Crystal record: HfSnS4 (P-4m2)

The starting structure is that of HfO2 (P4_2/nmc), with half of the Hf replaced by Sn and O replaced by S in one ordered arrangement.

We optimised the atoms and lattice with plane-wave PBE in VASP, keeping the symmetry. For comparison we relaxed it with the machine-learned potential PET-MAD-S 1.6.

Computing times, on virtual CPUs of a shared server
Method | k-points | One run
PBE (VASP) | 9×9×6 | 2.9 min on 1 CPU
LAK (VASP) | 9×9×6 | 12 min on 1 CPU
PET-MAD-S 1.6 | n/a | under 1 s on 1 CPU
One run is the wall time to compute the 6-atom cell from scratch, at fixed geometry with those k-points, plus any analysis of its bands, orbitals and charges, which differs between methods.

A machine-learned potential finds that this structure, once disturbed, distorts and gains at least 83 meV per atom. The density of states is a broadened average over interpolated bands, and can be 20% or more from the value at the Fermi level itself. The orbitals' densities at the program's own Fermi level add up to more than the PBE density of states. Two such values in three are over 10% too low, and some by half. The formation energy's elemental references include the S8 molecule.

The crystal is tetragonal (P-4m2). Its primitive cell in POSCAR format:
HfSnS4
1.0
4.367 0 0
0 4.367 0
0 0 6.8795
S Sn Hf
4 1 1
Direct
0 0.5 0.6931
0.5 0 0.8308
0.5 0 0.3069
0 0.5 0.1692
0.5 0.5 0.5
0 0 0

Property | Method and value
Formation energy (eV/atom) | PBE gives −0.733, PET-MAD-S 1.6 gives −0.908
Volume per atom (Å³) | PBE gives 21.87, PET-MAD-S 1.6 gives 21.83
Density of states at E_F (states/eV per atom) | PBE gives 0.10

It has no band gap in PBE, and the states at the Fermi level are mainly S p.

At 0 K, PET-MAD-S 1.6 finds it unstable against strain.